Crystal record: B6NP5 (Pmm2)

B6NP5 was built from In6NP5 (Pmm2; itself made from InP by substitution) by replacing In by B.

How was it computed?
Structure relaxed by r2SCAN in our DFT code. Also run on that structure: G0W0@r2SCAN (VASP). Relaxed separately: PBEsol (our DFT code).

Computing times, on virtual CPUs of a shared AMD EPYC server
Method | k-points | One run
r2SCAN (our DFT code) | 8×3×6 | 51 s on 1 CPU
PBEsol (our DFT code) | 8×3×6 | 28 s on 1 CPU
r2SCAN+D3(BJ)-ATM (our DFT code) | 8×3×6 | 25 s on 1 CPU
v2-sregTM (VASP) | 8×3×6 | not given
B3PW91 (VASP) | 4×2×3 | not given
HSE06 (VASP) | 4×2×3 | not given
G0W0@r2SCAN (VASP) | 4×1×3 | not given
evGW0@PBEsol (VASP) | 4×1×3 | not given
One run is the wall time to compute the 12-atom cell from scratch, at fixed geometry with those k-points, plus any analysis of its bands, orbitals and charges, which differs between methods.

A machine-learned potential finds that this structure, once disturbed, distorts and gains at least 17 meV per atom. The G0W0@r2SCAN gap is rough, as its basis and k-mesh aren't fully converged. The formation energy's elemental references include orthorhombic P.

Where are the atoms?
The crystal is orthorhombic (Pmm2). Its primitive cell in extended XYZ format, in Å:
12
Lattice="3.1218 0 0 0 9.3594 0 0 0 4.3853" pbc="T T T"
N 1.561 0 3.204
P 0 1.445 1.078
P 1.561 3.032 3.309
P 0 4.68 1.121
P 1.561 6.327 3.309
P 0 7.914 1.078
B 0 6.278 0.053
B 1.561 8.052 2.269
B 0 0 4.141
B 1.561 1.307 2.269
B 0 3.081 0.053
B 1.561 4.68 2.233

What is known of its stability?
At 0 K, PBEsol finds no imaginary vibration at the zone centre.

What does the calculation predict?
Property | r2SCAN | G0W0@r2SCAN | PBEsol
Band gap (eV) | 1.12 | 1.79 | 0.75
Formation energy (eV/atom) | −0.400 | n/a | −0.386
Volume per atom (Å³) | 10.68 | n/a | 10.55
Bulk modulus (GPa) | n/a | n/a | 183

In r2SCAN the valence edge is mainly B p and P p. The self-consistent evGW0@PBEsol in the program VASP gives a band gap of 1.74 eV. The hybrid B3PW91 in the program VASP disagrees on the band gap, giving 2.24 eV.